Crystal record: Ta2Nb2AsBi3 (Pmm2)

Ta2Nb2AsBi3 was derived from Ta2Nb2AsP3 (Pmm2; itself made from NbP by substitution) by replacing P by Bi.

Method
We optimised the atoms and lattice with plane-wave r2SCAN in our DFT code, keeping the symmetry. For comparison we relaxed it with the hybrid HSE06 (our DFT code), PBEsol (our DFT code) and the machine-learned potential PET-OMat-S.

Computing times, on virtual CPUs of a shared Intel Xeon server
Method | k-points | One run
r2SCAN (our DFT code) | 10×10×3 | 2.5 min on 2 CPUs
PBEsol (our DFT code) | 10×10×3 | 2.8 min on 1 CPU
MGGAC (VASP) | 10×10×3 | not given
r2SCAN+D3(BJ)-ATM+SOC (our DFT code) | 10×10×3 | 4 min on 4 CPUs
HSE06 (our DFT code) | 8×8×3 | 2.5 min on 6 CPUs
HSEsol (our DFT code) | 8×8×3 | 2.4 min on 6 CPUs
PET-OMat-S | n/a | under 1 s on 1 CPU
One run is the wall time to compute the 8-atom cell from scratch, at fixed geometry with those k-points, plus any analysis of its bands, orbitals and charges, which differs between methods.

HSE06 tends to make a metal's bands too wide and its moments too large, so a GGA is often nearer to measurement. The density of states is a broadened average over interpolated bands, and can be 20% or more from the value at the Fermi level itself.

Structure
The crystal is orthorhombic (Pmm2). Its primitive cell in extended XYZ format, in Å:
8
Lattice="3.7236 0 0 0 3.6812 0 0 0 12.6229" pbc="T T T"
Bi 1.862 0 4.075
Bi 1.862 1.841 7.356
Bi 0 1.841 10.647
As 0 0 1.045
Nb 1.862 1.841 0.24
Nb 1.862 0 9.539
Ta 0 0 6.232
Ta 0 1.841 2.907

Properties
Property | r2SCAN | HSE06 | PBEsol | PET-OMat-S
Formation energy (eV/atom) | 0.170 | 0.103 | 0.158 | 0.267
Volume per atom (Å³) | 21.63 | 21.23 | 21.12 | 22.03
Bulk modulus (GPa) | n/a | n/a | 134 | 121
Density of states at E_F (states/eV per atom) | 0.26 | 0.21 | 0.27 | n/a
Shear modulus (GPa) | n/a | n/a | 57 | 50
Debye temperature from elasticity (K) | n/a | n/a | 259 | 245
Highest phonon at Γ (cm⁻¹) | 229 | n/a | 230 | 222

It has no band gap in r2SCAN, and the states at the Fermi level are mainly Nb d and Ta d. It has none in HSE06 or HSEsol either.

Stability
At 0 K, r2SCAN finds no imaginary vibration at the zone centre. In r2SCAN it is unstable against its elements.